Cubic MgY3O from first principles

MgY3O was derived from MgLa3O (Pm-3m) by replacing La by Y.

Method
The geometry is from r2SCAN (our DFT code, 500 eV cutoff) under symmetry constraints. Values from the hybrid HSE06 (our DFT code) follow a separate relaxation.

Computing times, on virtual CPUs of a shared AMD EPYC server
Method | k-points | One run
r2SCAN (our DFT code) | 7×7×7 | 13 s on 1 CPU
LAK (VASP) | 7×7×7 | not given
HSE06 (our DFT code) | 6×6×6 | 36 s on 2 CPUs
One run is the wall time to compute the 5-atom cell from scratch, at fixed geometry with those k-points, plus any analysis of its bands, orbitals and charges, which differs between methods.

The plasma energy is the unscreened one, from the bands' slopes on the Fermi surface, which was sampled on a fine grid of its own, and not on the k-mesh. It is not the plasmon's energy, which is shifted by transitions between bands. Among metals that have been measured, Drude fits to optical data mostly come within 10% of such values for simple and noble metals. They are up to about 40% lower for transition metals and their compounds, and lower still for strongly correlated ones. The resistivity is only the part that phonons cause in a perfect, ordered crystal, by the Boltzmann equation with harmonic phonons and no thermal expansion. In tests, half of 74 compounds measured 1.1 to 2 times r2SCAN's value, or 1.2 to 2.1 times PBEsol's, in part from their defects. A quarter measured more, carbides often several times as much, and a few about a third less than was computed. Oxides are less sure: in IrO₂, both functionals give only about a quarter of a clean crystal's value. HSE06 tends to make a metal's bands too wide and its moments too large, so a GGA is often nearer to measurement.

Structure
The crystal is cubic (Pm-3m). Its primitive cell in JSON:
{"lattice_angstrom": [[4.8348, 0.0, 0.0], [0.0, 4.8348, 0.0], [0.0, 0.0, 4.8348]], "species": ["O", "Mg", "Y", "Y", "Y"], "fractional": [[0.5, 0.5, 0.5], [0.0, 0.0, 0.0], [0.0, 0.5, 0.5], [0.5, 0.0, 0.5], [0.5, 0.5, 0.0]]}

Properties
Property | r2SCAN | HSE06
Formation energy (eV/atom) | −1.331 | −1.251
Volume per atom (Å³) | 22.60 | 22.57
Resistivity from phonons at 300 K (mean over directions), in μΩ cm | 29.2 | n/a
Drude plasma energy (mean over directions), in eV | 2.99 | n/a

It has no band gap in r2SCAN, and the states at the Fermi level are mainly Y d. It has none in HSE06 either. LDA in the program GPAW disagrees on the volume per atom, giving 20.98 Å³.

Stability
At 0 K, r2SCAN finds no imaginary vibration in a supercell of 40 atoms, though the machine-learned potential MACE-MPA-0 finds a vibration that is very soft or unstable.